Computed properties of Sn5SSe9 (P3m1)

The starting structure is that of SnSe2 (P-3m1), with 1/10 of the Se replaced by S in one ordered arrangement.

How was it computed?
VASP relaxed the cell in PBE+D3(BJ), with PBE PAW potentials (S, Se, Sn_d), a 500 eV cutoff, Gaussian smearing of 0.1 eV. That geometry also served for the hybrid HSE06@PBE (GPAW) and the hybrid HSE06 (VASP).

Computing times, on virtual CPUs of a shared server
Method | k-points | One run
PBE+D3(BJ) (VASP) | 8×8×1 | not given
HSE06@PBE (GPAW) | 4×4×1 | 2.4 min on 4 CPUs
HSE06 (VASP) | 4×4×1 | not given
One run is the wall time to compute the 15-atom cell from scratch, at fixed geometry with those k-points, plus any analysis of its bands, orbitals and charges, which differs between methods.

The HSE06@PBE k-mesh misses a band edge, which was reached by a step of 0.26 eV along the PBE+D3(BJ) bands. The HSE06 k-mesh misses a band edge, which was reached by a step of 0.26 eV along the PBE+D3(BJ) bands. The formation energy's elemental references include the S8 molecule. In PBE+D3(BJ), the conduction edge lies off the points of symmetry and was only roughly located, which at times puts the electron mass 10% or more off.

What does the calculation predict?
Band gap (eV): PBE+D3(BJ) gives 0.40, HSE06@PBE gives 0.98, HSE06 gives 1.03
Formation energy (eV/atom): PBE+D3(BJ) gives −0.380
Volume per atom (Å³): PBE+D3(BJ) gives 25.26
Harmonic-mean electron mass (m_e): PBE+D3(BJ) gives 0.270

In PBE+D3(BJ) the gap is indirect; the valence edge is mainly Se p; the conduction edge is mainly Sn s and Se p.

Where are the atoms?
The crystal is trigonal (P3m1). Its primitive cell in POSCAR format:
Sn5SSe9
1.0
3.8241 0 0
-1.9121 -3.3118 0
0 0 -29.9232
S Se Sn
1 9 5
Direct
0 0 0.2518
0 0 0.8538
0.3333 0.6667 0.9485
0 0 0.652
0.3333 0.6667 0.7469
0 0 0.4504
0.3333 0.6667 0.5451
0.3333 0.6667 0.3436
0 0 0.0555
0.3333 0.6667 0.1507
0.6667 0.3333 0.002
0.6667 0.3333 0.8003
0.6667 0.3333 0.5986
0.6667 0.3333 0.3969
0.6667 0.3333 0.2039